Relaxed structures: Y3Zn2Ga4

In Y3Zn2Ga4, one Ga atom in 12 (next to 2 Ga and 1 Zn) was replaced by Cd or In. All runs used one cell of 27 atoms, in which the atoms and the lattice relaxed.

Y3Zn2Ga4 (C2/m), relaxed in r2SCAN:
{"group": "C2/m", "cell": {"a": 10.628, "b": 4.312, "c": 8.361, "beta": 108.11}, "sites": [["Ga", "4i", 0.0643, 0, 0.398], ["Ga", "4i", 0.2061, 0.5, 0.0418], ["Y", "2a", 0, 0, 0], ["Y", "4i", 0.1673, 0.5, 0.6678], ["Zn", "4i", 0.1093, 0.5, 0.2785]]}

Y3Zn2Ga4 (C2/m), relaxed in PBEsol:
{"group": "C2/m", "cell": {"a": 10.395, "b": 4.33, "c": 8.306, "beta": 110.2}, "sites": [["Ga", "4i", 0.0644, 0, 0.3951], ["Ga", "4i", 0.2156, 0.5, 0.0524], ["Y", "2a", 0, 0, 0], ["Y", "4i", 0.1625, 0.5, 0.6695], ["Zn", "4i", 0.1199, 0.5, 0.2873]]}

Y3Zn2Ga4 (C2/m), relaxed in r2SCAN+rVV10:
{"group": "C2/m", "cell": {"a": 10.567, "b": 4.303, "c": 8.334, "beta": 108.45}, "sites": [["Ga", "4i", 0.0642, 0, 0.3978], ["Ga", "4i", 0.2067, 0.5, 0.0426], ["Y", "2a", 0, 0, 0], ["Y", "4i", 0.1669, 0.5, 0.668], ["Zn", "4i", 0.1104, 0.5, 0.2792]]}

Y3Zn2Ga4 (C2/m), relaxed in HSE12s:
{"group": "C2/m", "cell": {"a": 10.637, "b": 4.372, "c": 8.436, "beta": 109.33}, "sites": [["Ga", "4i", 0.0654, 0, 0.4006], ["Ga", "4i", 0.2041, 0.5, 0.0385], ["Y", "2a", 0, 0, 0], ["Y", "4i", 0.1684, 0.5, 0.6673], ["Zn", "4i", 0.1065, 0.5, 0.2758]]}

Y3Zn2Ga4 (C2/m), relaxed in HSE06:
{"group": "C2/m", "cell": {"a": 10.629, "b": 4.36, "c": 8.418, "beta": 109.26}, "sites": [["Ga", "4i", 0.0657, 0, 0.401], ["Ga", "4i", 0.2027, 0.5, 0.0369], ["Y", "2a", 0, 0, 0], ["Y", "4i", 0.1695, 0.5, 0.6666], ["Zn", "4i", 0.1036, 0.5, 0.2736]]}

Cd substituting for Ga (next to 2 Ga and 1 Zn) in Y3Zn2Ga4 (C2/m), 1 in 12, relaxed in r2SCAN:
27
Lattice="5.3251 -6.5231 0.0452 -5.3251 -6.5231 -0.0452 2.7741 0 -7.926" pbc="T T T"
Y 8.053 -6.523 -7.813
Ga -0.501 -8.764 -7.606
Ga 4.777 -6.523 -7.646
Ga -0.501 -4.282 -7.606
Zn 3.085 -6.523 -5.788
Zn 3.175 -10.857 -5.678
Zn 3.175 -2.19 -5.678
Y 5.383 -8.663 -5.25
Y 0.018 -6.523 -5.273
Y 5.383 -4.383 -5.25
Ga 2.335 -8.677 -4.794
Ga -3.013 -6.523 -4.84
Ga 2.335 -4.369 -4.794
Ga 0.407 -8.701 -3.196
Ga 0.407 -4.345 -3.196
Ga 5.872 -6.523 -3.001
Y 2.785 -6.523 -2.66
Y 2.746 -10.807 -2.645
Y 2.746 -2.239 -2.645
Zn -0.317 -10.879 -2.156
Zn -0.317 -2.167 -2.156
Zn -0.195 -6.523 -2.135
Cd -2.178 -6.523 -0.463
Ga 3.219 -8.673 -0.313
Ga 3.219 -4.373 -0.313
Y -0.03 -8.735 -0.003
Y -0.03 -4.312 -0.003

Cd substituting for Ga (next to 2 Ga and 1 Zn) in Y3Zn2Ga4 (C2/m), 1 in 12, relaxed in PBEsol:
27
Lattice="5.2262 -6.5264 -0.0479 -5.2262 -6.5264 0.0479 2.8604 0 -7.8418" pbc="T T T"
Y 8.036 -6.526 -7.82
Ga 4.86 -6.526 -7.555
Ga -0.308 -8.76 -7.412
Ga -0.308 -4.293 -7.412
Zn 3.211 -6.526 -5.677
Zn 3.243 -10.865 -5.619
Zn 3.243 -2.187 -5.619
Y 5.39 -8.669 -5.256
Y 5.39 -4.383 -5.256
Y 0.139 -6.526 -5.203
Ga 2.344 -8.688 -4.801
Ga 2.344 -4.365 -4.801
Ga -2.86 -6.526 -4.705
Ga 0.457 -8.709 -3.128
Ga 0.457 -4.344 -3.128
Ga 5.811 -6.526 -3.032
Y 2.719 -10.805 -2.651
Y 2.737 -6.526 -2.654
Y 2.719 -2.248 -2.651
Zn -0.298 -10.886 -2.125
Zn -0.218 -6.526 -2.135
Zn -0.298 -2.167 -2.125
Cd -2.192 -6.526 -0.483
Ga 3.139 -8.682 -0.41
Ga 3.139 -4.371 -0.41
Y -0.016 -8.728 -0.008
Y -0.016 -4.325 -0.008

Cd substituting for Ga (next to 2 Ga and 1 Zn) in Y3Zn2Ga4 (C2/m), 1 in 12, relaxed in r2SCAN+rVV10:
27
Lattice="5.296 -6.5099 0.0271 -5.296 -6.5099 -0.0271 2.7857 0 -7.8925" pbc="T T T"
Y 8.035 -6.51 -7.8
Ga -0.466 -8.744 -7.558
Ga 4.777 -6.51 -7.62
Ga -0.466 -4.276 -7.558
Zn 3.104 -6.51 -5.754
Zn 3.172 -10.836 -5.664
Zn 3.172 -2.184 -5.664
Y 5.37 -8.649 -5.24
Y 0.036 -6.51 -5.246
Y 5.37 -4.371 -5.24
Ga 2.33 -8.661 -4.784
Ga -2.979 -6.51 -4.803
Ga 2.33 -4.359 -4.784
Ga 0.419 -8.684 -3.174
Ga 0.419 -4.336 -3.174
Ga 5.847 -6.51 -3.007
Y 2.775 -6.51 -2.653
Y 2.741 -10.785 -2.642
Y 2.741 -2.234 -2.642
Zn -0.306 -10.857 -2.14
Zn -0.188 -6.51 -2.12
Zn -0.306 -2.163 -2.14
Cd -2.174 -6.51 -0.463
Ga 3.203 -8.657 -0.324
Ga 3.203 -4.363 -0.324
Y -0.029 -8.714 -0.003
Y -0.029 -4.306 -0.003

Cd substituting for Ga (next to 2 Ga and 1 Zn) in Y3Zn2Ga4 (C2/m), 1 in 12, relaxed in HSE12s:
27
Lattice="5.3345 -6.6086 -0.0122 -5.3345 -6.6086 0.0122 2.8648 0 -7.9756" pbc="T T T"
Y 2.837 -8.844 -7.974
Y 2.837 -4.373 -7.974
Y 8.142 -6.609 -7.921
Ga 4.862 -6.609 -7.73
Ga -0.422 -8.873 -7.639
Ga -0.422 -4.344 -7.639
Zn 3.197 -6.609 -5.798
Zn 3.23 -11 -5.746
Zn 3.23 -2.217 -5.746
Y 5.45 -8.792 -5.321
Y 0.076 -6.609 -5.286
Y 5.45 -4.426 -5.321
Ga 2.39 -8.79 -4.82
Ga -2.953 -6.609 -4.801
Ga 2.39 -4.427 -4.82
Ga 0.438 -8.814 -3.217
Ga 0.438 -4.404 -3.217
Ga 5.898 -6.609 -3.101
Y 2.783 -10.947 -2.69
Y 2.812 -6.609 -2.687
Y 2.783 -2.271 -2.69
Zn -0.282 -11.02 -2.144
Zn -0.181 -6.609 -2.126
Zn -0.282 -2.197 -2.144
Cd -2.205 -6.609 -0.461
Ga 3.239 -8.79 -0.328
Ga 3.239 -4.427 -0.328

Cd substituting for Ga (next to 2 Ga and 1 Zn) in Y3Zn2Ga4 (C2/m), 1 in 12, relaxed in HSE06:
27
Lattice="5.3312 -6.587 -0.0032 -5.3312 -6.587 0.0032 2.8496 0 -7.9579" pbc="T T T"
Y 2.814 -8.814 -7.954
Y 2.814 -4.36 -7.954
Y 8.124 -6.587 -7.892
Ga -0.462 -8.845 -7.658
Ga 4.83 -6.587 -7.728
Ga -0.462 -4.329 -7.658
Zn 3.149 -6.587 -5.811
Zn 3.209 -10.962 -5.737
Zn 3.209 -2.212 -5.737
Y 5.43 -8.761 -5.301
Y 0.053 -6.587 -5.275
Y 5.43 -4.413 -5.301
Ga 2.394 -8.759 -4.794
Ga -2.973 -6.587 -4.809
Ga 2.394 -4.415 -4.794
Ga 0.425 -8.782 -3.223
Ga 0.425 -4.392 -3.223
Ga 5.901 -6.587 -3.08
Y 2.787 -10.911 -2.684
Y 2.826 -6.587 -2.68
Y 2.787 -2.262 -2.684
Zn -0.264 -10.981 -2.124
Zn -0.152 -6.587 -2.102
Zn -0.264 -2.192 -2.124
Cd -2.187 -6.587 -0.447
Ga 3.25 -8.762 -0.302
Ga 3.25 -4.412 -0.302

In substituting for Ga (next to 2 Ga and 1 Zn) in Y3Zn2Ga4 (C2/m), 1 in 12, relaxed in r2SCAN:
27
Lattice="5.3403 -6.5188 0.0576 -5.3403 -6.5188 -0.0576 2.7637 0 -7.9324" pbc="T T T"
Y 8.078 -6.519 -7.836
Ga 4.781 -6.519 -7.658
Ga -0.532 -8.76 -7.626
Ga -0.532 -4.278 -7.626
Zn 2.987 -6.519 -5.868
Zn 3.173 -10.858 -5.669
Zn 3.173 -2.179 -5.669
Y 5.378 -8.647 -5.256
Y 5.378 -4.39 -5.256
Y -0.003 -6.519 -5.236
Ga -3.048 -6.519 -4.863
Ga 2.361 -8.679 -4.758
Ga 2.361 -4.358 -4.758
Ga 0.391 -8.704 -3.206
Ga 0.391 -4.333 -3.206
Ga 5.849 -6.519 -3.023
Y 2.779 -6.519 -2.669
Y 2.725 -10.832 -2.627
Y 2.725 -2.206 -2.627
Zn -0.38 -10.874 -2.215
Zn -0.38 -2.163 -2.215
Zn -0.17 -6.519 -2.142
Ga 3.253 -8.671 -0.294
In -2.065 -6.519 -0.337
Ga 3.253 -4.367 -0.294
Y 0.011 -8.766 -0.008
Y 0.011 -4.272 -0.008

In substituting for Ga (next to 2 Ga and 1 Zn) in Y3Zn2Ga4 (C2/m), 1 in 12, relaxed in PBEsol:
27
Lattice="5.2263 -6.5367 -0.0494 -5.2263 -6.5367 0.0494 2.8626 0 -7.8442" pbc="T T T"
Y 8.05 -6.537 -7.841
Ga 4.881 -6.537 -7.549
Ga -0.311 -8.787 -7.4
Ga -0.311 -4.287 -7.4
Zn 3.12 -6.537 -5.771
Zn 3.278 -10.888 -5.581
Zn 3.278 -2.185 -5.581
Y 5.402 -8.667 -5.269
Y 5.402 -4.406 -5.269
Y 0.142 -6.537 -5.176
Ga 2.385 -8.704 -4.765
Ga 2.385 -4.369 -4.765
Ga -2.884 -6.537 -4.732
Ga 0.437 -8.727 -3.141
Ga 0.437 -4.346 -3.141
Ga 5.808 -6.537 -3.036
Y 2.735 -6.537 -2.667
Y 2.688 -10.838 -2.634
Y 2.688 -2.236 -2.634
Zn -0.362 -10.906 -2.188
Zn -0.362 -2.167 -2.188
Zn -0.192 -6.537 -2.145
Ga 3.141 -8.695 -0.42
In -2.097 -6.537 -0.391
Ga 3.141 -4.378 -0.42
Y 0.007 -8.775 -0.009
Y 0.007 -4.298 -0.009

In substituting for Ga (next to 2 Ga and 1 Zn) in Y3Zn2Ga4 (C2/m), 1 in 12, relaxed in r2SCAN+rVV10:
27
Lattice="5.311 -6.5047 0.041 -5.311 -6.5047 -0.041 2.7728 0 -7.8984" pbc="T T T"
Y 8.057 -6.505 -7.817
Ga -0.506 -8.741 -7.583
Ga 4.78 -6.505 -7.629
Ga -0.506 -4.269 -7.583
Zn 2.992 -6.505 -5.844
Zn 3.175 -10.835 -5.648
Zn 3.175 -2.175 -5.648
Y 5.365 -8.628 -5.245
Y 0.013 -6.505 -5.213
Y 5.365 -4.382 -5.245
Ga -3.016 -6.505 -4.827
Ga 2.359 -8.661 -4.744
Ga 2.359 -4.349 -4.744
Ga 0.401 -8.686 -3.189
Ga 0.401 -4.324 -3.189
Ga 5.83 -6.505 -3.021
Y 2.773 -6.505 -2.663
Y 2.719 -10.807 -2.621
Y 2.719 -2.202 -2.621
Zn -0.369 -10.85 -2.198
Zn -0.369 -2.159 -2.198
Zn -0.165 -6.505 -2.13
Ga 3.236 -8.652 -0.303
In -2.059 -6.505 -0.336
Ga 3.236 -4.357 -0.303
Y 0.008 -8.744 -0.007
Y 0.008 -4.265 -0.007

In substituting for Ga (next to 2 Ga and 1 Zn) in Y3Zn2Ga4 (C2/m), 1 in 12, relaxed in HSE12s:
27
Lattice="5.3444 -6.6049 -0.0021 -5.3444 -6.6049 0.0021 2.855 0 -7.9802" pbc="T T T"
Y 8.168 -6.605 -7.941
Ga -0.459 -8.871 -7.665
Ga 4.882 -6.605 -7.726
Ga -0.459 -4.338 -7.665
Zn 3.074 -6.605 -5.898
Zn 3.219 -11 -5.742
Zn 3.219 -2.209 -5.742
Y 5.436 -8.77 -5.321
Y 0.056 -6.605 -5.26
Y 5.436 -4.44 -5.321
Ga 2.416 -8.793 -4.784
Ga -2.982 -6.605 -4.813
Ga 2.416 -4.416 -4.784
Ga 0.429 -8.816 -3.227
Ga 0.429 -4.393 -3.227
Ga 5.877 -6.605 -3.119
Y 2.767 -10.968 -2.671
Y 2.811 -6.605 -2.695
Y 2.767 -2.241 -2.671
Zn -0.328 -11.016 -2.187
Zn -0.173 -6.605 -2.152
Zn -0.328 -2.194 -2.187
Ga 3.269 -8.79 -0.308
In -2.082 -6.605 -0.322
Ga 3.269 -4.42 -0.308
Y 0.01 -8.862 -0.006
Y 0.01 -4.348 -0.006

In substituting for Ga (next to 2 Ga and 1 Zn) in Y3Zn2Ga4 (C2/m), 1 in 12, relaxed in HSE06:
27
Lattice="5.3396 -6.5846 0.0044 -5.3396 -6.5846 -0.0044 2.8426 0 -7.9624" pbc="T T T"
Y 8.151 -6.585 -7.917
Ga -0.477 -8.844 -7.661
Ga 4.849 -6.585 -7.724
Ga -0.477 -4.326 -7.661
Zn 3.04 -6.585 -5.903
Zn 3.228 -10.967 -5.711
Zn 3.228 -2.203 -5.711
Y 5.429 -8.743 -5.308
Y 5.429 -4.426 -5.308
Y 0.047 -6.585 -5.246
Ga 2.426 -8.762 -4.756
Ga -3.006 -6.585 -4.83
Ga 2.426 -4.407 -4.756
Ga 0.407 -8.786 -3.235
Ga 0.407 -4.383 -3.235
Ga 5.886 -6.585 -3.091
Y 2.757 -10.936 -2.661
Y 2.812 -6.585 -2.691
Y 2.757 -2.233 -2.661
Zn -0.344 -10.982 -2.197
Zn -0.344 -2.188 -2.197
Zn -0.137 -6.585 -2.12
Ga 3.27 -8.762 -0.298
In -2.069 -6.585 -0.316
Ga 3.27 -4.407 -0.298
Y 0.005 -8.845 -0.004
Y 0.005 -4.324 -0.004
